Computed properties of CrPt3Se8 (P2/m)

The starting structure is that of PtSe2 (P-3m1), with 1/4 of the Pt replaced by Cr in one ordered arrangement.

Method
rev-vdW-DF2: plane-wave DFT (VASP), gave the structure

Computing times, on virtual CPUs of a shared server
Method | k-points | One run
rev-vdW-DF2 (VASP) | 6×8×3 | 3.8 min on 8 CPUs
HSE06 (VASP) | 3×5×1 | 13 min on 12 CPUs
One run is the wall time to compute the 12-atom cell from scratch, at fixed geometry with those k-points, plus any analysis of its bands, orbitals and charges, which differs between methods.

The density of states is a broadened average over interpolated bands, and can be 20% or more from the value at the Fermi level itself. The spins were started parallel, and another order may lie lower.

Structure
The crystal is monoclinic, P2/m (No. 10), with a = 5.109 Å, b = 3.740 Å, c = 12.900 Å, β = 90.1°. Its sites are Cr 1a (0, 0, 0); Se 2n (0.263, 1/2, 0.0794), 2m (0.741, 0, 0.1648), 2m (0.258, 0, 0.3321), 2n (0.256, 1/2, 0.5849); Pt 2n (0.002, 1/2, 0.2471), 1c (0, 0, 1/2).

Properties
Property | rev-vdW-DF2
Formation energy (eV/atom) | −0.384
Spin moment per atom (μB) | 0.22
Volume per atom (Å³) | 20.54
Density of states within 0.4 eV of E_F (states/eV per atom) | 0.27

It has no band gap in rev-vdW-DF2.